Tetragonal LaNdB4C4 from first principles

LaNdB4C4 was derived from YB2C2 (P4/mbm) by replacing 50% of the Y by La in an ordered pattern, then replacing Y by Nd.

How was it computed?
PBEsol: plane-wave DFT (VASP), gave the structure
MACE-MPA-0: machine-learned potential, relaxed for itself

Computing times, on virtual CPUs of a shared server
Method | k-points | One run
PBEsol (VASP) | 6×6×9 | 2.2 min on 6 CPUs
MACE-MPA-0 | n/a | under 1 s on 1 CPU
One run is the wall time to compute the 10-atom cell from scratch, at fixed geometry with those k-points, plus any analysis of its bands, orbitals and charges, which differs between methods.

The density of states is a broadened average over interpolated bands, and can be 20% or more from the value at the Fermi level itself. The formation energy's elemental references include diamond-cubic C. PBEsol: Without U the 4f levels lie too near the Fermi level. The spins were started parallel, and another order may lie lower.

Where are the atoms?
The crystal is tetragonal (P4/m). Its primitive cell in JSON:
{"lattice_angstrom": [[-5.3712, 0.0, 0.0], [0.0, 5.3712, 0.0], [0.0, 0.0, -3.8236]], "species": ["B", "B", "B", "B", "C", "C", "C", "C", "La", "Nd"], "fractional": [[0.1356, 0.3614, 0.5], [0.8644, 0.6386, 0.5], [0.6386, 0.1356, 0.5], [0.3614, 0.8644, 0.5], [0.3375, 0.1608, 0.5], [0.6625, 0.8392, 0.5], [0.8392, 0.3375, 0.5], [0.1608, 0.6625, 0.5], [0.5, 0.5, 0.0], [0.0, 0.0, 0.0]]}

What does the calculation predict?
Property | PBEsol | MACE-MPA-0
Formation energy (eV/atom) | −0.475 | −0.485
Spin moment per atom (μB) | 0.34 | n/a
Volume per atom (Å³) | 11.03 | 11.21
Bulk modulus (GPa) | n/a | 199
Density of states at E_F (states/eV per atom) | 0.70 | n/a

It has no band gap in PBEsol, and the states at the Fermi level are mainly Nd f.

What is known of its stability?
At 0 K, MACE-MPA-0 finds no imaginary vibration in a supercell of 80 atoms.